Crystal record: CdSn2ZnO4 (Imm2)

The starting structure is that of SnO (P4/nmm), with 1/4 of the Sn replaced by Cd and 1/4 of the Sn replaced by Zn in one ordered arrangement.

Structure relaxed by PBE in the program VASP. Relaxed separately: the machine-learned potential MACE-MPA-0.

Computing times, on virtual CPUs of a shared server
Method | k-points | One run
PBE (VASP) | 9×9×9 | 4.5 min on 8 CPUs
MACE-MPA-0 | n/a | under 1 s on 1 CPU
One run is the wall time to compute the 8-atom cell from scratch, at fixed geometry with those k-points, plus any analysis of its bands, orbitals and charges, which differs between methods.

A machine-learned potential finds that this structure, once disturbed, distorts and gains at least 159 meV per atom.

Property | PBE | MACE-MPA-0
Band gap (eV) | 1.16 | n/a
Formation energy (eV/atom) | −1.081 | −1.237
Volume per atom (Å³) | 18.64 | 19.30

In PBE the gap is indirect; the valence edge is mainly Sn s and O p.

At 0 K, MACE-MPA-0 finds it unstable against strain.

{"space_group": "Imm2 (No. 44)", "abc_angstrom": [5.597, 5.698, 9.351], "angles": [90, 90, 90], "sites": [["O", "8e", 0.2576, 0.2374, 0.2574], ["Zn", "2a", 0, 0, 0.7945], ["Cd", "2b", 0, 0.5, 0.1674], ["Sn", "2b", 0.5, 0, 0.1364], ["Sn", "2a", 0, 0, 0.3721]]}

Zn has 4 O at 2.05 Å; Cd has 4 O at 2.24 Å; Sn has 4 O at 2.23 to 2.25 Å.